LiAlTaP3 (Ama2)

This crystal was modelled from LiAlVP3 (Ama2; itself made from LiTi2N3 by substitution) by replacing V by Ta.

Structure relaxed by PBEsol in our DFT code. Relaxed separately: the machine-learned potential PET-MAD-S 1.6.

Computing times, on virtual CPUs of a shared Intel Xeon (Granite Rapids) server
Method | k-points | One run
PBEsol (our DFT code) | 7×5×5 | 82 s on 1 CPU
SCAN (VASP) | 7×5×5 | not given
PET-MAD-S 1.6 | n/a | under 1 s on 1 CPU
One run is the wall time to compute the 12-atom cell from scratch, at fixed geometry with those k-points, plus any analysis of its bands, orbitals and charges, which differs between methods.

A machine-learned potential finds that this structure, once disturbed, distorts and gains at least 20 meV per atom. The density of states is a broadened average over interpolated bands, and can be 20% or more from the value at the Fermi level itself. The formation energy's elemental references include orthorhombic P. A review of the runs doubts the density of states, as the average over energy may be far from the value at the Fermi level itself, and can even change the other way.

Method | Formation energy (eV/atom) | Volume per atom (Å³) | Bulk modulus (GPa) | Density of states within 0.4 eV of E_F (states/eV per atom)
PBEsol | −0.318 | 19.31 | n/a | 0.29
PET-MAD-S 1.6 | −0.442 | 20.00 | 59 | n/a

It has no band gap in PBEsol, and the states at the Fermi level are mainly P p and Ta d.

At 0 K, PET-MAD-S 1.6 finds no imaginary vibration in a supercell of 24 atoms.

{"space_group": "Ama2 (No. 40)", "abc_angstrom": [5.018, 7.119, 12.973], "angles": [90, 90, 90], "sites": [["Li", "4b", 0.75, 0.1848, 0.498], ["Al", "4b", 0.25, 0.3256, 0.3433], ["P", "4b", 0.25, 0.1796, 0.1754], ["P", "4b", 0.25, 0.156, 0.8203], ["P", "4b", 0.25, 0.1722, 0.5031], ["Ta", "4b", 0.75, 0.1628, 0.1599]]}